Relaxed structures: KYGeS4

In KYGeS4, one S atom in 16 (site 3 of 4) was replaced by P, Se or Te. All runs used one cell of 28 atoms, in which the atoms and the lattice relaxed.

KYGeS4 (P21), relaxed in HSE06:
{"group": "P2_1", "cell": {"a": 6.52, "b": 6.69, "c": 8.716, "beta": 107.13}, "sites": [["Ge", "2a", 0.2731, 0.9832, 0.1718], ["K", "2a", 0.2311, 0.5001, 0.4345], ["S", "2a", 0.0649, 0.9128, 0.9281], ["S", "2a", 0.0686, 0.9816, 0.3298], ["S", "2a", 0.478, 0.2476, 0.7829], ["S", "2a", 0.4781, 0.2521, 0.1967], ["Y", "2a", 0.2712, 0.5195, 0.9494]]}

KYGeS4 (P21), relaxed in PBEsol:
{"group": "P2_1", "cell": {"a": 6.43, "b": 6.599, "c": 8.581, "beta": 107.6}, "sites": [["Ge", "2a", 0.2757, 0.9836, 0.1737], ["K", "2a", 0.2371, 0.5032, 0.4365], ["S", "2a", 0.0632, 0.9112, 0.9241], ["S", "2a", 0.071, 0.9809, 0.3358], ["S", "2a", 0.4701, 0.2435, 0.7801], ["S", "2a", 0.4857, 0.2568, 0.202], ["Y", "2a", 0.2717, 0.5177, 0.9492]]}

KYGeS4 (P21), relaxed in r2SCAN+rVV10:
{"group": "P2_1", "cell": {"a": 6.463, "b": 6.638, "c": 8.517, "beta": 107.8}, "sites": [["Ge", "2a", 0.278, 0.9825, 0.1776], ["K", "2a", 0.2392, 0.5018, 0.4374], ["S", "2a", 0.0667, 0.9188, 0.9246], ["S", "2a", 0.0762, 0.9801, 0.3409], ["S", "2a", 0.4718, 0.2431, 0.7773], ["S", "2a", 0.4858, 0.2534, 0.2056], ["Y", "2a", 0.2699, 0.5172, 0.9477]]}

KYGeS4 (P21), relaxed in HISS:
{"group": "P2_1", "cell": {"a": 6.506, "b": 6.666, "c": 8.675, "beta": 107.02}, "sites": [["Ge", "2a", 0.2735, 0.9831, 0.1726], ["K", "2a", 0.2295, 0.4983, 0.4342], ["S", "2a", 0.0668, 0.915, 0.9291], ["S", "2a", 0.0691, 0.9812, 0.3299], ["S", "2a", 0.4766, 0.2513, 0.1968], ["S", "2a", 0.4796, 0.248, 0.7828], ["Y", "2a", 0.2707, 0.5199, 0.949]]}

P substituting for S (site 3 of 4) in KYGeS4 (P21), 1 in 16, spin-polarized, relaxed in HSE06:
28
Lattice="3.9536 0.0193 8.4507 -6.5364 6.5727 0.0105 -6.5574 -6.5931 -0.0105" pbc="T T T"
Y -8.464 3.375 0.418
Y -8.46 -3.136 0.493
S -7.148 -0.578 0.566
S -0.654 -0.546 0.616
Ge -5.21 -3.386 1.459
Ge -5.207 3.188 1.458
S -3.912 -1.612 1.638
S -10.495 -1.611 1.698
S -10.23 1.616 1.839
S -3.688 1.63 1.833
S -6.946 -3.422 2.785
S -6.961 3.158 2.755
K -6.203 -0.025 3.602
K 0.369 -0.026 3.671
K -2.885 -3.305 4.765
K -2.947 3.234 4.824
S -8.727 -0.095 5.72
S -2.104 -0.076 5.685
P -5.556 -1.734 6.435
S 1.116 -1.632 6.627
S -5.23 1.554 6.778
S 1.344 1.774 6.822
Ge -3.906 -0.257 6.927
Ge 2.617 -0.052 7.02
S -1.994 -3.829 7.88
S -1.983 2.763 7.872
Y -0.69 0.171 8.026
Y -7.27 0.141 8.093

P substituting for S (site 3 of 4) in KYGeS4 (P21), 1 in 16, spin-polarized, relaxed in PBEsol:
28
Lattice="3.8603 0.0234 8.2804 -6.437 6.439 0.0397 -6.4735 -6.4746 0.0196" pbc="T T T"
Y -8.347 3.28 0.444
Y -8.345 -3.085 0.529
S -7.053 -0.545 0.629
S -0.653 -0.532 0.64
Ge -5.132 -3.326 1.477
Ge -5.12 3.125 1.471
S -3.828 -1.552 1.664
S -10.324 -1.558 1.788
S -3.587 1.561 1.828
S -10.039 1.54 1.879
S -6.854 -3.364 2.827
S -6.871 3.08 2.777
K -6.087 -0.027 3.596
K 0.366 -0.006 3.621
K -2.904 -3.224 4.671
K -2.958 3.181 4.72
S -2.12 -0.092 5.541
S -8.618 -0.123 5.608
P -5.576 -1.787 6.364
S 1.024 -1.619 6.469
S -5.225 1.545 6.626
S 1.261 1.805 6.63
Ge -3.917 -0.289 6.803
Ge 2.546 -0.038 6.858
S -2.004 -3.756 7.714
S -1.979 2.727 7.695
Y -0.723 0.162 7.875
Y -7.188 0.101 7.981

P substituting for S (site 3 of 4) in KYGeS4 (P21), 1 in 16, spin-polarized, relaxed in r2SCAN:
28
Lattice="3.9281 0.0124 8.3356 -6.5221 6.5703 0.018 -6.5442 -6.5918 0.0086" pbc="T T T"
Y -8.445 3.366 0.437
Y -8.44 -3.14 0.508
S -7.147 -0.552 0.588
S -0.661 -0.522 0.624
Ge -5.193 -3.39 1.48
Ge -5.189 3.184 1.471
S -10.464 -1.613 1.738
S -3.898 -1.613 1.667
S -3.673 1.617 1.839
S -10.201 1.601 1.864
S -6.928 -3.43 2.807
S -6.936 3.159 2.777
K -6.173 -0.006 3.582
K 0.396 -0.011 3.648
K -2.917 -3.298 4.695
K -2.976 3.239 4.744
S -8.732 -0.114 5.619
S -2.129 -0.093 5.573
P -5.571 -1.763 6.352
S 1.09 -1.655 6.518
S -5.244 1.548 6.663
S 1.316 1.761 6.688
Ge -3.928 -0.272 6.823
Ge 2.592 -0.067 6.901
S -1.991 -3.814 7.771
S -1.987 2.774 7.76
Y -0.712 0.154 7.919
Y -7.267 0.123 7.999

P substituting for S (site 3 of 4) in KYGeS4 (P21), 1 in 16, spin-polarized, relaxed in r2SCAN+rVV10:
28
Lattice="3.8816 0.0097 8.1923 -6.4778 6.512 0.0311 -6.5044 -6.5381 0.0282" pbc="T T T"
Y -8.383 -3.122 0.531
Y -8.388 3.322 0.457
S -7.111 -0.525 0.616
S -0.667 -0.498 0.632
Ge -5.156 -3.365 1.497
Ge -5.147 3.154 1.483
S -3.86 -1.593 1.691
S -10.382 -1.596 1.781
S -3.633 1.584 1.838
S -10.122 1.566 1.884
S -6.882 -3.407 2.83
S -6.884 3.13 2.797
K -6.125 0.005 3.553
K 0.404 -0.002 3.602
K -2.924 -3.269 4.618
K -2.992 3.215 4.658
S -2.144 -0.103 5.44
S -8.7 -0.129 5.501
P -5.575 -1.783 6.25
S 1.049 -1.662 6.387
S -5.245 1.534 6.529
S 1.272 1.755 6.533
Ge -3.932 -0.285 6.7
Ge 2.55 -0.07 6.758
S -1.989 -3.768 7.637
S -1.985 2.765 7.622
Y -0.73 0.14 7.785
Y -7.241 0.1 7.881

P substituting for S (site 3 of 4) in KYGeS4 (P21), 1 in 16, spin-polarized, relaxed in HISS:
28
Lattice="3.951 0.0138 8.4152 -6.5242 6.5659 0.0024 -6.5391 -6.5801 -0.0128" pbc="T T T"
Y -8.443 3.379 0.413
Y -8.437 -3.131 0.489
S -7.141 -0.572 0.544
S -0.658 -0.535 0.608
Ge -5.194 -3.379 1.458
Ge -5.194 3.184 1.453
S -3.912 -1.616 1.631
S -10.476 -1.614 1.676
S -10.218 1.623 1.827
S -3.69 1.633 1.826
S -6.938 3.155 2.737
S -6.924 -3.417 2.767
K -6.204 -0.024 3.568
K 0.365 -0.036 3.655
K -2.859 -3.312 4.743
K -2.922 3.224 4.805
S -8.709 -0.097 5.689
S -2.099 -0.076 5.655
P -5.525 -1.719 6.384
S 1.127 -1.632 6.599
S -5.203 1.55 6.749
S 1.357 1.749 6.795
Ge -3.892 -0.246 6.883
Ge 2.615 -0.062 6.987
S -1.967 2.762 7.843
S -1.972 -3.816 7.853
Y -7.25 0.146 8.047
Y -0.681 0.167 7.986

Se substituting for S (site 3 of 4) in KYGeS4 (P21), 1 in 16, relaxed in HSE06:
28
Lattice="3.9612 -0.0212 8.3686 -6.5496 6.7356 -0.0223 -6.5195 -6.7065 -0.0021" pbc="T T T"
Y -8.422 -3.239 0.43
Y -8.445 3.519 0.41
S -7.15 -0.597 0.557
S -0.606 -0.592 0.609
Ge -5.184 -3.455 1.442
Ge -5.197 3.274 1.417
S -3.917 -1.653 1.642
S -10.434 -1.638 1.602
S -10.228 1.702 1.801
S -3.707 1.685 1.817
S -6.932 -3.478 2.747
S -6.937 3.279 2.737
K 0.413 -0.012 3.638
K -6.191 0.053 3.565
K -2.903 -3.377 4.739
K -2.969 3.351 4.736
S -8.719 -0.107 5.605
S -2.136 -0.082 5.605
Se -5.478 -1.765 6.412
S 1.11 -1.722 6.57
S -5.18 1.696 6.73
S 1.348 1.656 6.751
Ge -3.899 -0.107 6.892
Ge 2.615 -0.146 6.949
S -1.95 -3.959 7.779
S -1.979 2.755 7.769
Y -0.672 0.12 7.949
Y -7.221 0.164 7.936

Se substituting for S (site 3 of 4) in KYGeS4 (P21), 1 in 16, relaxed in PBEsol:
28
Lattice="3.8673 -0.0269 8.1886 -6.4616 6.6478 0.0053 -6.4258 -6.613 0.0318" pbc="T T T"
Y -8.335 3.464 0.441
Y -8.307 -3.204 0.465
S -7.051 -0.597 0.614
S -0.598 -0.596 0.636
Ge -5.119 3.237 1.425
Ge -5.103 -3.402 1.458
S -10.255 -1.581 1.664
S -3.832 -1.597 1.677
S -3.622 1.637 1.823
S -10.049 1.658 1.839
S -6.843 -3.439 2.78
S -6.85 3.238 2.764
K -6.087 0.092 3.545
K 0.429 0.009 3.588
K -2.915 -3.302 4.642
K -2.985 3.335 4.635
S -8.626 -0.117 5.489
S -2.138 -0.096 5.456
Se -5.489 -1.775 6.292
S 1.015 -1.732 6.415
S -5.175 1.699 6.575
S 1.266 1.658 6.566
Ge 2.532 -0.151 6.787
Ge -3.895 -0.113 6.76
S -1.958 -3.919 7.606
S -1.992 2.7 7.59
Y -7.153 0.15 7.816
Y -0.697 0.102 7.797

Se substituting for S (site 3 of 4) in KYGeS4 (P21), 1 in 16, relaxed in r2SCAN:
28
Lattice="3.9355 -0.0235 8.2572 -6.5355 6.7348 -0.0105 -6.5045 -6.7047 0.0127" pbc="T T T"
Y -8.402 -3.244 0.448
Y -8.426 3.513 0.427
S -7.146 -0.574 0.579
S -0.617 -0.57 0.617
Ge -5.18 3.269 1.433
Ge -5.166 -3.458 1.46
S -10.403 -1.638 1.64
S -3.902 -1.652 1.67
S -10.198 1.69 1.824
S -3.693 1.672 1.826
S -6.911 -3.489 2.77
S -6.915 3.274 2.759
K 0.439 -0.007 3.613
K -6.156 0.074 3.553
K -2.934 -3.372 4.668
K -2.993 3.365 4.665
S -8.725 -0.113 5.509
S -2.156 -0.097 5.497
Se -5.494 -1.779 6.322
S 1.084 -1.737 6.462
S -5.192 1.694 6.617
S 1.321 1.652 6.627
Ge 2.586 -0.152 6.834
Ge -3.915 -0.114 6.79
S -1.949 -3.939 7.673
S -1.981 2.772 7.662
Y -0.69 0.109 7.846
Y -7.222 0.156 7.846

Se substituting for S (site 3 of 4) in KYGeS4 (P21), 1 in 16, relaxed in r2SCAN+rVV10:
28
Lattice="3.8872 -0.0239 8.1121 -6.4916 6.6857 0.0065 -6.4608 -6.6558 0.0301" pbc="T T T"
Y -8.369 3.48 0.45
Y -8.343 -3.229 0.471
S -7.108 -0.555 0.605
S -0.621 -0.551 0.625
Ge -5.139 3.245 1.445
Ge -5.124 -3.435 1.477
S -10.318 -1.619 1.68
S -3.862 -1.632 1.695
S -3.654 1.642 1.829
S -10.113 1.66 1.845
S -6.86 -3.473 2.793
S -6.862 3.25 2.782
K -6.107 0.09 3.524
K 0.446 0 3.564
K -2.942 -3.338 4.59
K -3.007 3.352 4.582
S -8.693 -0.117 5.392
S -2.17 -0.104 5.362
Se -5.497 -1.784 6.212
S 1.039 -1.742 6.331
S 1.277 1.647 6.475
S -5.193 1.689 6.482
Ge 2.54 -0.154 6.691
Ge -3.918 -0.117 6.664
S -1.947 -3.895 7.538
S -1.982 2.765 7.524
Y -7.195 0.147 7.729
Y -0.708 0.098 7.712

Se substituting for S (site 3 of 4) in KYGeS4 (P21), 1 in 16, relaxed in HISS:
28
Lattice="3.9604 -0.0243 8.3348 -6.5357 6.7119 -0.0308 -6.5046 -6.682 -0.0059" pbc="T T T"
Y -8.401 -3.222 0.424
Y -8.424 3.51 0.403
S -7.143 -0.58 0.539
S -0.614 -0.576 0.599
Ge -5.17 -3.442 1.438
Ge -5.184 3.262 1.412
S -3.916 -1.652 1.632
S -10.419 -1.637 1.586
S -10.215 1.701 1.785
S -3.707 1.683 1.807
S -6.91 -3.465 2.73
S -6.915 3.265 2.718
K -6.184 0.042 3.542
K 0.408 -0.023 3.623
K -2.884 -3.381 4.717
K -2.942 3.327 4.714
S -8.699 -0.112 5.571
S -2.13 -0.087 5.577
Se -5.45 -1.758 6.375
S 1.123 -1.716 6.54
S 1.361 1.639 6.72
S -5.153 1.681 6.693
Ge -3.885 -0.11 6.849
Ge 2.615 -0.151 6.913
S -1.958 2.757 7.739
S -1.929 -3.934 7.751
Y -0.666 0.119 7.909
Y -7.2 0.163 7.889

Te substituting for S (site 3 of 4) in KYGeS4 (P21), 1 in 16, relaxed in HSE06:
28
Lattice="3.9961 -0.0623 8.4502 -6.6088 6.8198 -0.0549 -6.5192 -6.733 0.0038" pbc="T T T"
Y -8.437 -3.263 0.449
Y -8.501 3.601 0.399
S -7.186 -0.611 0.497
S -0.598 -0.614 0.622
Ge -5.231 3.35 1.399
Ge -5.193 -3.449 1.467
S -10.452 -1.597 1.547
S -3.935 -1.642 1.65
S -3.766 1.742 1.836
S -10.298 1.789 1.801
S -6.962 -3.498 2.747
S -6.972 3.386 2.725
K -6.303 0.166 3.472
K 0.448 -0.042 3.673
K -2.768 -3.49 4.813
K -2.967 3.359 4.803
S -8.77 -0.063 5.667
S -2.07 -0.015 5.674
Te -5.564 -1.869 6.264
S 1.132 -1.783 6.668
S -5.168 1.71 6.824
Ge -3.872 -0.099 6.911
S 1.377 1.599 6.876
Ge 2.633 -0.208 7.05
S -1.919 -4.016 7.884
S -2 2.742 7.858
Y -0.663 0.1 8.041
Y -7.261 0.219 8.006

Te substituting for S (site 3 of 4) in KYGeS4 (P21), 1 in 16, relaxed in PBEsol:
28
Lattice="3.8988 -0.076 8.2474 -6.5272 6.7366 -0.0277 -6.4224 -6.6348 0.045" pbc="T T T"
Y -8.398 3.552 0.432
Y -8.316 -3.223 0.487
S -7.085 -0.608 0.562
S -0.588 -0.619 0.654
Ge -5.154 3.319 1.396
Ge -5.109 -3.393 1.491
S -10.268 -1.531 1.611
S -3.85 -1.582 1.696
S -3.687 1.698 1.836
S -10.12 1.753 1.843
S -6.881 3.359 2.748
S -6.874 -3.477 2.783
K -6.199 0.234 3.462
K 0.473 -0.016 3.624
K -2.776 -3.372 4.701
K -3.005 3.353 4.676
S -8.684 -0.091 5.543
S -2.082 -0.05 5.506
Te -5.597 -1.886 6.137
S 1.025 -1.802 6.5
S -5.166 1.706 6.646
S 1.298 1.595 6.662
Ge -3.878 -0.12 6.763
Ge 2.546 -0.225 6.872
S -2.025 2.679 7.65
S -1.925 -3.978 7.693
Y -0.691 0.075 7.867
Y -7.197 0.205 7.873

Te substituting for S (site 3 of 4) in KYGeS4 (P21), 1 in 16, relaxed in r2SCAN:
28
Lattice="3.965 -0.0634 8.3245 -6.5957 6.8222 -0.0369 -6.5064 -6.7353 0.0225" pbc="T T T"
Y -8.485 3.598 0.422
Y -8.417 -3.272 0.47
S -7.182 -0.592 0.527
S -0.608 -0.594 0.633
Ge -5.214 3.347 1.413
Ge -5.175 -3.458 1.489
S -10.421 -1.6 1.594
S -3.924 -1.645 1.687
S -3.753 1.729 1.845
S -10.264 1.775 1.83
S -6.944 -3.532 2.77
S -6.946 3.388 2.751
K -6.274 0.211 3.469
K 0.481 -0.035 3.652
K -2.798 -3.47 4.731
K -3.005 3.386 4.716
S -8.788 -0.075 5.57
S -2.099 -0.032 5.556
Te -5.592 -1.886 6.17
S 1.097 -1.797 6.551
S 1.343 1.595 6.739
S -5.188 1.71 6.702
Ge -3.896 -0.107 6.802
Ge 2.597 -0.214 6.927
S -2.015 2.76 7.738
S -1.923 -3.998 7.766
Y -0.687 0.087 7.928
Y -7.268 0.212 7.912

Te substituting for S (site 3 of 4) in KYGeS4 (P21), 1 in 16, relaxed in r2SCAN+rVV10:
28
Lattice="3.9102 -0.0659 8.1606 -6.552 6.7779 -0.0159 -6.4604 -6.6886 0.0453" pbc="T T T"
Y -8.428 3.569 0.449
Y -8.355 -3.26 0.495
S -7.142 -0.575 0.563
S -0.61 -0.577 0.643
Ge -5.17 3.325 1.423
Ge -5.131 -3.441 1.511
S -10.33 -1.582 1.638
S -3.886 -1.629 1.725
S -3.717 1.699 1.848
S -10.172 1.746 1.855
S -6.894 -3.547 2.791
S -6.889 3.378 2.774
K -6.229 0.259 3.456
K 0.495 -0.027 3.601
K -2.809 -3.407 4.641
K -3.027 3.394 4.616
S -8.764 -0.08 5.443
S -2.119 -0.055 5.41
Te -5.607 -1.894 6.054
S 1.044 -1.805 6.406
S -5.192 1.703 6.549
S 1.293 1.586 6.569
Ge -3.907 -0.115 6.666
Ge 2.546 -0.219 6.769
S -1.922 -3.957 7.614
S -2.027 2.745 7.583
Y -0.712 0.069 7.782
Y -7.243 0.205 7.784

Te substituting for S (site 3 of 4) in KYGeS4 (P21), 1 in 16, relaxed in HISS:
28
Lattice="4.0022 -0.0673 8.423 -6.595 6.7974 -0.0702 -6.5064 -6.7117 -0.0029" pbc="T T T"
Y -8.418 -3.246 0.435
Y -8.481 3.595 0.387
S -7.181 -0.598 0.471
S -0.606 -0.597 0.613
Ge -5.219 3.339 1.39
Ge -5.182 -3.436 1.463
S -10.44 -1.597 1.524
S -3.937 -1.64 1.637
S -3.767 1.742 1.822
S -10.288 1.788 1.78
S -6.943 -3.478 2.727
S -6.951 3.374 2.702
K -6.3 0.148 3.439
K 0.442 -0.056 3.659
K -2.745 -3.52 4.794
K -2.939 3.328 4.78
S -8.743 -0.076 5.634
S -2.056 -0.013 5.645
Te -5.524 -1.865 6.22
S 1.153 -1.78 6.645
S 1.397 1.579 6.85
S -5.136 1.694 6.79
Ge -3.85 -0.101 6.866
Ge 2.641 -0.215 7.023
S -1.974 2.743 7.83
S -1.891 -3.996 7.861
Y -0.65 0.098 8.003
Y -7.232 0.215 7.959
